Relaxed structures: MnV5B8

Biaxial strain was applied to MnV5B8 in the (100) plane. Positive strain is tensile. Indices refer to the conventional cell of the ordered crystal (C2). The atoms and the rest of the lattice relaxed, so that the only stress is the imposed one.

MnV5B8 (C2), spin-polarized, relaxed in PBEsol:
{"group": "C2", "cell": {"a": 4.191, "b": 13.068, "c": 4.191, "beta": 90.56}, "sites": [["B", "2a", 0, 0.6122, 0], ["B", "2a", 0, 0.8862, 0], ["B", "2b", 0, 0.1118, 0.5], ["B", "2b", 0, 0.3893, 0.5], ["B", "4c", 0.2487, 0.3156, 0.7487], ["B", "4c", 0.2496, 0.6835, 0.2511], ["Mn", "2b", 0, 0.5664, 0.5], ["V", "2a", 0, 0.0605, 0], ["V", "2a", 0, 0.4384, 0], ["V", "2b", 0, 0.9375, 0.5], ["V", "4c", 0.2485, 0.2498, 0.2481]]}

MnV5B8 (C2), -0.5% biaxial strain in the (100) plane, spin-polarized, relaxed in PBEsol:
{"group": "C2", "cell": {"a": 4.196, "b": 13.003, "c": 4.17, "beta": 90.5}, "sites": [["B", "2a", 0, 0.6118, 0], ["B", "2a", 0, 0.8896, 0], ["B", "2b", 0, 0.1123, 0.5], ["B", "2b", 0, 0.3863, 0.5], ["B", "4c", 0.2487, 0.8157, 0.2486], ["B", "4c", 0.2493, 0.1834, 0.7515], ["Mn", "2a", 0, 0.0659, 0], ["V", "2a", 0, 0.4376, 0], ["V", "2b", 0, 0.5605, 0.5], ["V", "2b", 0, 0.9385, 0.5], ["V", "4c", 0.2484, 0.7497, 0.7482]]}

MnV5B8 (C2), -1% biaxial strain in the (100) plane, spin-polarized, relaxed in PBEsol:
{"group": "C2", "cell": {"a": 4.202, "b": 12.938, "c": 4.149, "beta": 90.41}, "sites": [["B", "2a", 0, 0.6119, 0], ["B", "2a", 0, 0.8898, 0], ["B", "2b", 0, 0.1123, 0.5], ["B", "2b", 0, 0.3863, 0.5], ["B", "4c", 0.2487, 0.8157, 0.2485], ["B", "4c", 0.2489, 0.1834, 0.7518], ["Mn", "2a", 0, 0.0653, 0], ["V", "2a", 0, 0.4378, 0], ["V", "2b", 0, 0.5604, 0.5], ["V", "2b", 0, 0.9387, 0.5], ["V", "4c", 0.2482, 0.7496, 0.7482]]}

MnV5B8 (C2), -1.5% biaxial strain in the (100) plane, spin-polarized, relaxed in PBEsol:
{"group": "C2", "cell": {"a": 4.21, "b": 12.872, "c": 4.128, "beta": 90.39}, "sites": [["B", "2a", 0, 0.6123, 0], ["B", "2a", 0, 0.8864, 0], ["B", "2b", 0, 0.1119, 0.5], ["B", "2b", 0, 0.39, 0.5], ["B", "4c", 0.2487, 0.3158, 0.7485], ["B", "4c", 0.2488, 0.6833, 0.252], ["Mn", "2b", 0, 0.5651, 0.5], ["V", "2a", 0, 0.0604, 0], ["V", "2a", 0, 0.4387, 0], ["V", "2b", 0, 0.9379, 0.5], ["V", "4c", 0.2481, 0.2496, 0.2482]]}

MnV5B8 (C2), -1.5% biaxial strain in the (100) plane, other dimensions held, spin-polarized, relaxed in PBEsol:
{"group": "C2", "cell": {"a": 4.191, "b": 12.872, "c": 4.128, "beta": 90.56}, "sites": [["B", "2a", 0, 0.6118, 0], ["B", "2a", 0, 0.89, 0], ["B", "2b", 0, 0.1122, 0.5], ["B", "2b", 0, 0.3864, 0.5], ["B", "4c", 0.2486, 0.8158, 0.2485], ["B", "4c", 0.2489, 0.1834, 0.7519], ["Mn", "2a", 0, 0.0651, 0], ["V", "2a", 0, 0.4378, 0], ["V", "2b", 0, 0.5604, 0.5], ["V", "2b", 0, 0.9387, 0.5], ["V", "4c", 0.2483, 0.7496, 0.7482]]}
